Cu2ReBr6 (R-3)

The starting structure is that of ReAg2Cl6 (R-3), with Cl replaced by Br and Ag replaced by Cu.

How was it computed?
We optimised the atoms and lattice with plane-wave rev-vdW-DF2 in VASP, keeping the symmetry.

Computing times, on virtual CPUs of a shared server
Method | k-points | One run
rev-vdW-DF2 (VASP) | 5×5×5 | 5.9 min on 16 CPUs
One run is the wall time to compute the 9-atom cell from scratch, at fixed geometry with those k-points, plus any analysis of its bands, orbitals and charges, which differs between methods.

Spin-orbit coupling is left out of the properties listed below, though the crystal holds Re. The formation energy's elemental references include the Br2 molecule. The spins were started parallel, and another order may lie lower.

Where are the atoms?
data_Cu2ReBr6
_symmetry_space_group_name_H-M 'R-3'
_symmetry_Int_Tables_number 148
_cell_length_a 6.573
_cell_length_b 6.573
_cell_length_c 18.336
_cell_angle_alpha 90
_cell_angle_beta 90
_cell_angle_gamma 120
loop_
_atom_site_label
_atom_site_fract_x
_atom_site_fract_y
_atom_site_fract_z
Cu1 0 0 0.2402
Br1 0.011 0.366 0.2479
Re1 0 0 0.5

Re has 6 Br at 2.53 Å; Cu has 3 Br at 2.37 Å.

What does the calculation predict?
Method | Band gap (eV) | Formation energy (eV/atom) | Spin moment per atom (μB) | Volume per atom (Å³)
rev-vdW-DF2 | 0.23 | −0.467 | 0.33 | 25.41

The rev-vdW-DF2 gap is so narrow that the bands may be crossed or inverted.